Relaxed structures: CaMgLaAg

In CaMgLaAg, every Mg atom was replaced by Al, Zn or Cd. Each began in the structure of CaMgLaAg, and the atoms and the lattice relaxed within its symmetry.

CaMgLaAg (P4mm), relaxed in BEEF-vdW (VASP):
{"group": "P4mm", "cell": {"a": 3.861, "c": 7.924}, "sites": [["Ag", "1b", 0.5, 0.5, 0.2271], ["Ca", "1a", 0, 0, 0.9981], ["La", "1a", 0, 0, 0.4712], ["Mg", "1b", 0.5, 0.5, 0.7365]]}

CaMgLaAg (P4mm), relaxed in r2SCAN+SOC (our DFT code):
{"group": "P4mm", "cell": {"a": 3.812, "c": 7.926}, "sites": [["Ag", "1b", 0.5, 0.5, 0.228], ["Ca", "1a", 0, 0, 0.0039], ["La", "1a", 0, 0, 0.4632], ["Mg", "1b", 0.5, 0.5, 0.7379]]}

CaMgLaAg (P4mm), relaxed in HSE06 (our DFT code):
{"group": "P4mm", "cell": {"a": 3.901, "c": 7.721}, "sites": [["Ag", "1b", 0.5, 0.5, 0.2334], ["Ca", "1a", 0, 0, 0.9953], ["La", "1a", 0, 0, 0.4695], ["Mg", "1b", 0.5, 0.5, 0.7348]]}

CaAlLaAg (P4mm), relaxed in PBEsol (our DFT code):
{"group": "P4mm", "cell": {"a": 3.645, "c": 7.632}, "sites": [["Ag", "1b", 0.5, 0.5, 0.2178], ["Al", "1b", 0.5, 0.5, 0.7398], ["Ca", "1a", 0, 0, 0.9885], ["La", "1a", 0, 0, 0.4869]]}

CaAlLaAg (P4mm), relaxed in BEEF-vdW (VASP):
{"group": "P4mm", "cell": {"a": 3.723, "c": 7.842}, "sites": [["Ag", "1b", 0.5, 0.5, 0.2185], ["Al", "1b", 0.5, 0.5, 0.7392], ["Ca", "1a", 0, 0, 0.9831], ["La", "1a", 0, 0, 0.4923]]}

CaAlLaAg (P4mm), relaxed in r2SCAN+SOC (our DFT code):
{"group": "P4mm", "cell": {"a": 3.685, "c": 7.797}, "sites": [["Ag", "1b", 0.5, 0.5, 0.2157], ["Al", "1b", 0.5, 0.5, 0.7409], ["Ca", "1a", 0, 0, 0.9884], ["La", "1a", 0, 0, 0.488]]}

CaAlLaAg (P4mm), relaxed in HSE06 (our DFT code):
{"group": "P4mm", "cell": {"a": 3.719, "c": 7.803}, "sites": [["Ag", "1b", 0.5, 0.5, 0.2176], ["Al", "1b", 0.5, 0.5, 0.7377], ["Ca", "1a", 0, 0, 0.9854], ["La", "1a", 0, 0, 0.4923]]}

CaZnLaAg (P4mm), relaxed in PBEsol (our DFT code):
{"group": "P4mm", "cell": {"a": 3.641, "c": 7.495}, "sites": [["Ag", "1b", 0.5, 0.5, 0.2265], ["Ca", "1a", 0, 0, 0.9824], ["La", "1a", 0, 0, 0.489], ["Zn", "1b", 0.5, 0.5, 0.7352]]}

CaZnLaAg (P4mm), relaxed in BEEF-vdW (VASP):
{"group": "P4mm", "cell": {"a": 3.761, "c": 7.673}, "sites": [["Ag", "1b", 0.5, 0.5, 0.2272], ["Ca", "1a", 0, 0, 0.9812], ["La", "1a", 0, 0, 0.4905], ["Zn", "1b", 0.5, 0.5, 0.7341]]}

CaZnLaAg (P4mm), relaxed in r2SCAN+SOC (our DFT code):
{"group": "P4mm", "cell": {"a": 3.706, "c": 7.561}, "sites": [["Ag", "1b", 0.5, 0.5, 0.2269], ["Ca", "1a", 0, 0, 0.9817], ["La", "1a", 0, 0, 0.4901], ["Zn", "1b", 0.5, 0.5, 0.7343]]}

CaZnLaAg (P4mm), relaxed in HSE06 (our DFT code):
{"group": "P4mm", "cell": {"a": 3.788, "c": 7.515}, "sites": [["Ag", "1b", 0.5, 0.5, 0.2326], ["Ca", "1a", 0, 0, 0.9805], ["La", "1a", 0, 0, 0.4901], ["Zn", "1b", 0.5, 0.5, 0.7299]]}

CaCdLaAg (P4mm), relaxed in PBEsol (our DFT code):
{"group": "P4mm", "cell": {"a": 3.703, "c": 7.726}, "sites": [["Ag", "1b", 0.5, 0.5, 0.2261], ["Ca", "1a", 0, 0, 0.9939], ["Cd", "1b", 0.5, 0.5, 0.7403], ["La", "1a", 0, 0, 0.4727]]}

CaCdLaAg (P4mm), relaxed in BEEF-vdW (VASP):
{"group": "P4mm", "cell": {"a": 3.829, "c": 7.902}, "sites": [["Ag", "1b", 0.5, 0.5, 0.2266], ["Ca", "1a", 0, 0, 0.9927], ["Cd", "1b", 0.5, 0.5, 0.7384], ["La", "1a", 0, 0, 0.4754]]}

CaCdLaAg (P4mm), relaxed in r2SCAN+SOC (our DFT code):
{"group": "P4mm", "cell": {"a": 3.769, "c": 7.802}, "sites": [["Ag", "1b", 0.5, 0.5, 0.2265], ["Ca", "1a", 0, 0, 0.9933], ["Cd", "1b", 0.5, 0.5, 0.7401], ["La", "1a", 0, 0, 0.473]]}

CaCdLaAg (P4mm), relaxed in HSE06 (our DFT code):
{"group": "P4mm", "cell": {"a": 3.866, "c": 7.665}, "sites": [["Ag", "1b", 0.5, 0.5, 0.2329], ["Ca", "1a", 0, 0, 0.9886], ["Cd", "1b", 0.5, 0.5, 0.7344], ["La", "1a", 0, 0, 0.4772]]}

CaAlLaAg (P4mm), held on the lattice of CaMgLaAg, relaxed in r2SCAN (our DFT code):
{"group": "P4mm", "cell": {"a": 3.806, "c": 7.947}, "sites": [["Ag", "1b", 0.5, 0.5, 0.2202], ["Al", "1b", 0.5, 0.5, 0.7359], ["Ca", "1a", 0, 0, 0.9875], ["La", "1a", 0, 0, 0.4893]]}

CaAlLaAg (P4mm), held on the lattice of CaMgLaAg, relaxed in PBEsol (our DFT code):
{"group": "P4mm", "cell": {"a": 3.752, "c": 7.823}, "sites": [["Ag", "1b", 0.5, 0.5, 0.2234], ["Al", "1b", 0.5, 0.5, 0.7344], ["Ca", "1a", 0, 0, 0.9882], ["La", "1a", 0, 0, 0.4871]]}

CaAlLaAg (P4mm), held on the lattice of CaMgLaAg, relaxed in BEEF-vdW (VASP):
{"group": "P4mm", "cell": {"a": 3.86, "c": 7.925}, "sites": [["Ag", "1b", 0.5, 0.5, 0.2227], ["Al", "1b", 0.5, 0.5, 0.7337], ["Ca", "1a", 0, 0, 0.9816], ["La", "1a", 0, 0, 0.495]]}

CaAlLaAg (P4mm), held on the lattice of CaMgLaAg, relaxed in r2SCAN+SOC (our DFT code):
{"group": "P4mm", "cell": {"a": 3.812, "c": 7.926}, "sites": [["Ag", "1b", 0.5, 0.5, 0.2208], ["Al", "1b", 0.5, 0.5, 0.7359], ["Ca", "1a", 0, 0, 0.9878], ["La", "1a", 0, 0, 0.4885]]}

CaAlLaAg (P4mm), held on the lattice of CaMgLaAg, relaxed in HSE06 (our DFT code):
{"group": "P4mm", "cell": {"a": 3.901, "c": 7.722}, "sites": [["Ag", "1b", 0.5, 0.5, 0.2252], ["Al", "1b", 0.5, 0.5, 0.7294], ["Ca", "1a", 0, 0, 0.9845], ["La", "1a", 0, 0, 0.4939]]}
